Relaxed structures: B4NP2As

Hydrostatic pressure was applied to B4NP2As. The atoms and the lattice relaxed at each pressure.

B4NP2As (P3m1), unstable to distortion according to a learned potential, relaxed in PBEsol (Quantum ESPRESSO):
{"group": "P3m1", "cell": {"a": 3.103, "c": 10.263}, "sites": [["As", "1b", "1/3", "2/3", 0.8002], ["B", "1a", 0, 0, 0.2584], ["B", "1a", 0, 0, 0.7185], ["B", "1b", "1/3", "2/3", 0.0015], ["B", "1b", "1/3", "2/3", 0.5157], ["N", "1a", 0, 0, 0.5647], ["P", "1a", 0, 0, 0.0665], ["P", "1b", "1/3", "2/3", 0.3244]]}

B4NP2As (P3m1), unstable to distortion according to a learned potential, relaxed in optB88-vdW (VASP):
{"group": "P3m1", "cell": {"a": 3.129, "c": 10.33}, "sites": [["As", "1b", "1/3", "2/3", 0.7998], ["B", "1a", 0, 0, 0.2588], ["B", "1a", 0, 0, 0.7188], ["B", "1b", "1/3", "2/3", 0.0021], ["B", "1b", "1/3", "2/3", 0.5146], ["N", "1a", 0, 0, 0.5651], ["P", "1a", 0, 0, 0.0664], ["P", "1b", "1/3", "2/3", 0.3244]]}

B4NP2As (P3m1), unstable to distortion according to a learned potential, relaxed in SG4 (VASP):
{"group": "P3m1", "cell": {"a": 3.089, "c": 10.237}, "sites": [["As", "1b", "1/3", "2/3", 0.8007], ["B", "1a", 0, 0, 0.2582], ["B", "1a", 0, 0, 0.718], ["B", "1b", "1/3", "2/3", 0.0015], ["B", "1b", "1/3", "2/3", 0.5158], ["N", "1a", 0, 0, 0.5645], ["P", "1a", 0, 0, 0.0668], ["P", "1b", "1/3", "2/3", 0.3245]]}

B4NP2As (P3m1), unstable to distortion according to a learned potential, relaxed in TPSS (VASP):
{"group": "P3m1", "cell": {"a": 3.122, "c": 10.309}, "sites": [["As", "1b", "1/3", "2/3", 0.8001], ["B", "1a", 0, 0, 0.2585], ["B", "1a", 0, 0, 0.7192], ["B", "1b", "1/3", "2/3", 0.0019], ["B", "1b", "1/3", "2/3", 0.5149], ["N", "1a", 0, 0, 0.5649], ["P", "1a", 0, 0, 0.0663], ["P", "1b", "1/3", "2/3", 0.3242]]}

B4NP2As (P3m1), unstable to distortion according to a learned potential, relaxed in r2SCAN0 (our DFT code):
{"group": "P3m1", "cell": {"a": 3.095, "c": 10.236}, "sites": [["As", "1b", "1/3", "2/3", 0.8], ["B", "1a", 0, 0, 0.2582], ["B", "1a", 0, 0, 0.7201], ["B", "1b", "1/3", "2/3", 0.0008], ["B", "1b", "1/3", "2/3", 0.5156], ["N", "1a", 0, 0, 0.5654], ["P", "1a", 0, 0, 0.0659], ["P", "1b", "1/3", "2/3", 0.3241]]}

B4NP2As (P3m1), unstable to distortion according to a learned potential, relaxed in HSE06 (our DFT code):
{"group": "P3m1", "cell": {"a": 3.1, "c": 10.25}, "sites": [["As", "1b", "1/3", "2/3", 0.8], ["B", "1a", 0, 0, 0.2582], ["B", "1a", 0, 0, 0.7198], ["B", "1b", "1/3", "2/3", 0.001], ["B", "1b", "1/3", "2/3", 0.5157], ["N", "1a", 0, 0, 0.5652], ["P", "1a", 0, 0, 0.066], ["P", "1b", "1/3", "2/3", 0.3242]]}

B4NP2As (P3m1), at 2.5 GPa, relaxed in r2SCAN (our DFT code):
{"group": "P3m1", "cell": {"a": 3.099, "c": 10.239}, "sites": [["As", "1b", "1/3", "2/3", 0.8002], ["B", "1a", 0, 0, 0.2583], ["B", "1a", 0, 0, 0.7198], ["B", "1b", "1/3", "2/3", 0.0011], ["B", "1b", "1/3", "2/3", 0.5153], ["N", "1a", 0, 0, 0.5653], ["P", "1a", 0, 0, 0.066], ["P", "1b", "1/3", "2/3", 0.3242]]}

B4NP2As (P3m1), at 2.5 GPa, relaxed in PBEsol (Quantum ESPRESSO):
{"group": "P3m1", "cell": {"a": 3.087, "c": 10.224}, "sites": [["As", "1b", "1/3", "2/3", 0.8006], ["B", "1a", 0, 0, 0.2583], ["B", "1a", 0, 0, 0.7183], ["B", "1b", "1/3", "2/3", 0.0015], ["B", "1b", "1/3", "2/3", 0.5157], ["N", "1a", 0, 0, 0.5645], ["P", "1a", 0, 0, 0.0667], ["P", "1b", "1/3", "2/3", 0.3245]]}

B4NP2As (P3m1), at 2.5 GPa, relaxed in optB88-vdW (VASP):
{"group": "P3m1", "cell": {"a": 3.113, "c": 10.286}, "sites": [["As", "1b", "1/3", "2/3", 0.8], ["B", "1a", 0, 0, 0.2587], ["B", "1a", 0, 0, 0.7187], ["B", "1b", "1/3", "2/3", 0.0021], ["B", "1b", "1/3", "2/3", 0.5147], ["N", "1a", 0, 0, 0.5648], ["P", "1a", 0, 0, 0.0665], ["P", "1b", "1/3", "2/3", 0.3244]]}

B4NP2As (P3m1), at 2.5 GPa, relaxed in SG4 (VASP):
{"group": "P3m1", "cell": {"a": 3.075, "c": 10.198}, "sites": [["As", "1b", "1/3", "2/3", 0.801], ["B", "1a", 0, 0, 0.2581], ["B", "1a", 0, 0, 0.7179], ["B", "1b", "1/3", "2/3", 0.0014], ["B", "1b", "1/3", "2/3", 0.5159], ["N", "1a", 0, 0, 0.5643], ["P", "1a", 0, 0, 0.0669], ["P", "1b", "1/3", "2/3", 0.3246]]}

B4NP2As (P3m1), at 2.5 GPa, relaxed in TPSS (VASP):
{"group": "P3m1", "cell": {"a": 3.106, "c": 10.266}, "sites": [["As", "1b", "1/3", "2/3", 0.8003], ["B", "1a", 0, 0, 0.2584], ["B", "1a", 0, 0, 0.7191], ["B", "1b", "1/3", "2/3", 0.0018], ["B", "1b", "1/3", "2/3", 0.515], ["N", "1a", 0, 0, 0.5647], ["P", "1a", 0, 0, 0.0664], ["P", "1b", "1/3", "2/3", 0.3242]]}

B4NP2As (P3m1), at 2.5 GPa, relaxed in r2SCAN0 (our DFT code):
{"group": "P3m1", "cell": {"a": 3.082, "c": 10.198}, "sites": [["As", "1b", "1/3", "2/3", 0.8002], ["B", "1a", 0, 0, 0.2581], ["B", "1a", 0, 0, 0.7199], ["B", "1b", "1/3", "2/3", 0.0007], ["B", "1b", "1/3", "2/3", 0.5157], ["N", "1a", 0, 0, 0.5652], ["P", "1a", 0, 0, 0.066], ["P", "1b", "1/3", "2/3", 0.3241]]}

B4NP2As (P3m1), at 2.5 GPa, relaxed in HSE06 (our DFT code):
{"group": "P3m1", "cell": {"a": 3.085, "c": 10.211}, "sites": [["As", "1b", "1/3", "2/3", 0.8002], ["B", "1a", 0, 0, 0.2582], ["B", "1a", 0, 0, 0.7196], ["B", "1b", "1/3", "2/3", 0.0009], ["B", "1b", "1/3", "2/3", 0.5159], ["N", "1a", 0, 0, 0.5649], ["P", "1a", 0, 0, 0.0661], ["P", "1b", "1/3", "2/3", 0.3242]]}

B4NP2As (P3m1), at 5 GPa, relaxed in r2SCAN (our DFT code):
{"group": "P3m1", "cell": {"a": 3.084, "c": 10.2}, "sites": [["As", "1b", "1/3", "2/3", 0.8004], ["B", "1a", 0, 0, 0.2582], ["B", "1a", 0, 0, 0.7198], ["B", "1b", "1/3", "2/3", 0.001], ["B", "1b", "1/3", "2/3", 0.5153], ["N", "1a", 0, 0, 0.5651], ["P", "1a", 0, 0, 0.0661], ["P", "1b", "1/3", "2/3", 0.3242]]}

B4NP2As (P3m1), at 5 GPa, relaxed in PBEsol (Quantum ESPRESSO):
{"group": "P3m1", "cell": {"a": 3.072, "c": 10.188}, "sites": [["As", "1b", "1/3", "2/3", 0.8009], ["B", "1a", 0, 0, 0.2581], ["B", "1a", 0, 0, 0.718], ["B", "1b", "1/3", "2/3", 0.0014], ["B", "1b", "1/3", "2/3", 0.5158], ["N", "1a", 0, 0, 0.5642], ["P", "1a", 0, 0, 0.0669], ["P", "1b", "1/3", "2/3", 0.3246]]}

B4NP2As (P3m1), at 5 GPa, relaxed in optB88-vdW (VASP):
{"group": "P3m1", "cell": {"a": 3.098, "c": 10.244}, "sites": [["As", "1b", "1/3", "2/3", 0.8003], ["B", "1a", 0, 0, 0.2586], ["B", "1a", 0, 0, 0.7187], ["B", "1b", "1/3", "2/3", 0.002], ["B", "1b", "1/3", "2/3", 0.5148], ["N", "1a", 0, 0, 0.5646], ["P", "1a", 0, 0, 0.0666], ["P", "1b", "1/3", "2/3", 0.3244]]}

B4NP2As (P3m1), at 5 GPa, relaxed in SG4 (VASP):
{"group": "P3m1", "cell": {"a": 3.061, "c": 10.161}, "sites": [["As", "1b", "1/3", "2/3", 0.8012], ["B", "1a", 0, 0, 0.258], ["B", "1a", 0, 0, 0.7178], ["B", "1b", "1/3", "2/3", 0.0013], ["B", "1b", "1/3", "2/3", 0.516], ["N", "1a", 0, 0, 0.564], ["P", "1a", 0, 0, 0.067], ["P", "1b", "1/3", "2/3", 0.3246]]}

B4NP2As (P3m1), at 5 GPa, relaxed in TPSS (VASP):
{"group": "P3m1", "cell": {"a": 3.091, "c": 10.226}, "sites": [["As", "1b", "1/3", "2/3", 0.8006], ["B", "1a", 0, 0, 0.2583], ["B", "1a", 0, 0, 0.719], ["B", "1b", "1/3", "2/3", 0.0018], ["B", "1b", "1/3", "2/3", 0.5151], ["N", "1a", 0, 0, 0.5644], ["P", "1a", 0, 0, 0.0665], ["P", "1b", "1/3", "2/3", 0.3243]]}

B4NP2As (P3m1), at 5 GPa, relaxed in r2SCAN0 (our DFT code):
{"group": "P3m1", "cell": {"a": 3.068, "c": 10.161}, "sites": [["As", "1b", "1/3", "2/3", 0.8004], ["B", "1a", 0, 0, 0.258], ["B", "1a", 0, 0, 0.7198], ["B", "1b", "1/3", "2/3", 0.0007], ["B", "1b", "1/3", "2/3", 0.5159], ["N", "1a", 0, 0, 0.5649], ["P", "1a", 0, 0, 0.0661], ["P", "1b", "1/3", "2/3", 0.3242]]}

B4NP2As (P3m1), at 5 GPa, relaxed in HSE06 (our DFT code):
{"group": "P3m1", "cell": {"a": 3.072, "c": 10.174}, "sites": [["As", "1b", "1/3", "2/3", 0.8004], ["B", "1a", 0, 0, 0.2581], ["B", "1a", 0, 0, 0.7194], ["B", "1b", "1/3", "2/3", 0.0009], ["B", "1b", "1/3", "2/3", 0.516], ["N", "1a", 0, 0, 0.5647], ["P", "1a", 0, 0, 0.0662], ["P", "1b", "1/3", "2/3", 0.3243]]}

B4NP2As (P3m1), at 7.5 GPa, relaxed in r2SCAN (our DFT code):
{"group": "P3m1", "cell": {"a": 3.071, "c": 10.163}, "sites": [["As", "1b", "1/3", "2/3", 0.8006], ["B", "1a", 0, 0, 0.2581], ["B", "1a", 0, 0, 0.7198], ["B", "1b", "1/3", "2/3", 0.0009], ["B", "1b", "1/3", "2/3", 0.5154], ["N", "1a", 0, 0, 0.5648], ["P", "1a", 0, 0, 0.0662], ["P", "1b", "1/3", "2/3", 0.3242]]}

B4NP2As (P3m1), at 7.5 GPa, relaxed in PBEsol (Quantum ESPRESSO):
{"group": "P3m1", "cell": {"a": 3.058, "c": 10.152}, "sites": [["As", "1b", "1/3", "2/3", 0.8011], ["B", "1a", 0, 0, 0.258], ["B", "1a", 0, 0, 0.718], ["B", "1b", "1/3", "2/3", 0.0014], ["B", "1b", "1/3", "2/3", 0.5159], ["N", "1a", 0, 0, 0.564], ["P", "1a", 0, 0, 0.067], ["P", "1b", "1/3", "2/3", 0.3246]]}

B4NP2As (P3m1), at 7.5 GPa, relaxed in optB88-vdW (VASP):
{"group": "P3m1", "cell": {"a": 3.084, "c": 10.205}, "sites": [["As", "1b", "1/3", "2/3", 0.8005], ["B", "1a", 0, 0, 0.2585], ["B", "1a", 0, 0, 0.7186], ["B", "1b", "1/3", "2/3", 0.002], ["B", "1b", "1/3", "2/3", 0.5149], ["N", "1a", 0, 0, 0.5644], ["P", "1a", 0, 0, 0.0667], ["P", "1b", "1/3", "2/3", 0.3245]]}

B4NP2As (P3m1), at 7.5 GPa, relaxed in SG4 (VASP):
{"group": "P3m1", "cell": {"a": 3.047, "c": 10.127}, "sites": [["As", "1b", "1/3", "2/3", 0.8014], ["B", "1a", 0, 0, 0.2579], ["B", "1a", 0, 0, 0.7177], ["B", "1b", "1/3", "2/3", 0.0013], ["B", "1b", "1/3", "2/3", 0.5161], ["N", "1a", 0, 0, 0.5638], ["P", "1a", 0, 0, 0.0671], ["P", "1b", "1/3", "2/3", 0.3247]]}

B4NP2As (P3m1), at 7.5 GPa, relaxed in TPSS (VASP):
{"group": "P3m1", "cell": {"a": 3.077, "c": 10.189}, "sites": [["As", "1b", "1/3", "2/3", 0.8009], ["B", "1a", 0, 0, 0.2582], ["B", "1a", 0, 0, 0.7188], ["B", "1b", "1/3", "2/3", 0.0017], ["B", "1b", "1/3", "2/3", 0.5152], ["N", "1a", 0, 0, 0.5642], ["P", "1a", 0, 0, 0.0667], ["P", "1b", "1/3", "2/3", 0.3243]]}

B4NP2As (P3m1), at 7.5 GPa, relaxed in r2SCAN0 (our DFT code):
{"group": "P3m1", "cell": {"a": 3.056, "c": 10.127}, "sites": [["As", "1b", "1/3", "2/3", 0.8006], ["B", "1a", 0, 0, 0.258], ["B", "1a", 0, 0, 0.7196], ["B", "1b", "1/3", "2/3", 0.0007], ["B", "1b", "1/3", "2/3", 0.5159], ["N", "1a", 0, 0, 0.5647], ["P", "1a", 0, 0, 0.0662], ["P", "1b", "1/3", "2/3", 0.3242]]}

B4NP2As (P3m1), at 7.5 GPa, relaxed in HSE06 (our DFT code):
{"group": "P3m1", "cell": {"a": 3.059, "c": 10.139}, "sites": [["As", "1b", "1/3", "2/3", 0.8006], ["B", "1a", 0, 0, 0.258], ["B", "1a", 0, 0, 0.7193], ["B", "1b", "1/3", "2/3", 0.0008], ["B", "1b", "1/3", "2/3", 0.5161], ["N", "1a", 0, 0, 0.5645], ["P", "1a", 0, 0, 0.0663], ["P", "1b", "1/3", "2/3", 0.3244]]}

B4NP2As (P3m1), at 10 GPa, relaxed in r2SCAN (our DFT code):
{"group": "P3m1", "cell": {"a": 3.058, "c": 10.127}, "sites": [["As", "1b", "1/3", "2/3", 0.8008], ["B", "1a", 0, 0, 0.258], ["B", "1a", 0, 0, 0.7198], ["B", "1b", "1/3", "2/3", 0.0009], ["B", "1b", "1/3", "2/3", 0.5155], ["N", "1a", 0, 0, 0.5646], ["P", "1a", 0, 0, 0.0662], ["P", "1b", "1/3", "2/3", 0.3242]]}

B4NP2As (P3m1), at 10 GPa, relaxed in PBEsol (Quantum ESPRESSO):
{"group": "P3m1", "cell": {"a": 3.045, "c": 10.118}, "sites": [["As", "1b", "1/3", "2/3", 0.8013], ["B", "1a", 0, 0, 0.258], ["B", "1a", 0, 0, 0.7179], ["B", "1b", "1/3", "2/3", 0.0013], ["B", "1b", "1/3", "2/3", 0.516], ["N", "1a", 0, 0, 0.5638], ["P", "1a", 0, 0, 0.0671], ["P", "1b", "1/3", "2/3", 0.3247]]}

B4NP2As (P3m1), at 10 GPa, relaxed in optB88-vdW (VASP):
{"group": "P3m1", "cell": {"a": 3.071, "c": 10.169}, "sites": [["As", "1b", "1/3", "2/3", 0.8007], ["B", "1a", 0, 0, 0.2584], ["B", "1a", 0, 0, 0.7185], ["B", "1b", "1/3", "2/3", 0.0019], ["B", "1b", "1/3", "2/3", 0.515], ["N", "1a", 0, 0, 0.5641], ["P", "1a", 0, 0, 0.0668], ["P", "1b", "1/3", "2/3", 0.3245]]}

B4NP2As (P3m1), at 10 GPa, relaxed in SG4 (VASP):
{"group": "P3m1", "cell": {"a": 3.035, "c": 10.093}, "sites": [["As", "1b", "1/3", "2/3", 0.8016], ["B", "1a", 0, 0, 0.2579], ["B", "1a", 0, 0, 0.7176], ["B", "1b", "1/3", "2/3", 0.0012], ["B", "1b", "1/3", "2/3", 0.5162], ["N", "1a", 0, 0, 0.5636], ["P", "1a", 0, 0, 0.0672], ["P", "1b", "1/3", "2/3", 0.3248]]}

B4NP2As (P3m1), at 10 GPa, relaxed in TPSS (VASP):
{"group": "P3m1", "cell": {"a": 3.062, "c": 10.156}, "sites": [["As", "1b", "1/3", "2/3", 0.8013], ["B", "1a", 0, 0, 0.258], ["B", "1a", 0, 0, 0.7185], ["B", "1b", "1/3", "2/3", 0.0017], ["B", "1b", "1/3", "2/3", 0.5152], ["N", "1a", 0, 0, 0.564], ["P", "1a", 0, 0, 0.0669], ["P", "1b", "1/3", "2/3", 0.3244]]}

B4NP2As (P3m1), at 10 GPa, relaxed in r2SCAN0 (our DFT code):
{"group": "P3m1", "cell": {"a": 3.044, "c": 10.093}, "sites": [["As", "1b", "1/3", "2/3", 0.8008], ["B", "1a", 0, 0, 0.2579], ["B", "1a", 0, 0, 0.7196], ["B", "1b", "1/3", "2/3", 0.0006], ["B", "1b", "1/3", "2/3", 0.5161], ["N", "1a", 0, 0, 0.5645], ["P", "1a", 0, 0, 0.0662], ["P", "1b", "1/3", "2/3", 0.3243]]}

B4NP2As (P3m1), at 10 GPa, relaxed in HSE06 (our DFT code):
{"group": "P3m1", "cell": {"a": 3.046, "c": 10.105}, "sites": [["As", "1b", "1/3", "2/3", 0.8007], ["B", "1a", 0, 0, 0.258], ["B", "1a", 0, 0, 0.7192], ["B", "1b", "1/3", "2/3", 0.0008], ["B", "1b", "1/3", "2/3", 0.5162], ["N", "1a", 0, 0, 0.5643], ["P", "1a", 0, 0, 0.0664], ["P", "1b", "1/3", "2/3", 0.3244]]}
